Relaxed structures: MnGaAlSe4

Sheets with different numbers of (0001) layers were taken from layered MnGaAlSe4, stacked as in the bulk. Each sheet stands free in vacuum, and its atoms and in-plane lattice relaxed.

A sheet of MnGaAlSe4 (R3m), 1 layer, spin-polarized, relaxed in PBE+D3(BJ) (VASP):
7
Lattice="3.8183 0 0 -1.9091 3.3067 0 0 0 22.7511" pbc="T T F"
Se 0 0 6.484
Mn 0 2.204 7.53
Se 0 2.204 10.022
Ga 0 0 11.342
Se 1.909 1.102 12.871
Al 1.909 1.102 15.192
Se 0 0 16.288

A sheet of MnGaAlSe4 (R3m), 2 layers, spin-polarized, relaxed in PBE+D3(BJ) (VASP):
14
Lattice="3.8232 0 0 -1.9116 3.311 0 0 0 35.5404" pbc="T T F"
Se 0 0 6.485
Mn 0 2.207 7.526
Se 0 2.207 10.024
Ga 0 0 11.35
Se 1.912 1.104 12.848
Al 1.912 1.104 15.193
Se 0 0 16.251
Se 1.912 1.104 19.291
Mn 0 0 20.336
Se 0 0 22.818
Ga 1.912 1.104 24.136
Se 0 2.207 25.662
Al 0 2.207 27.983
Se 1.912 1.104 29.077
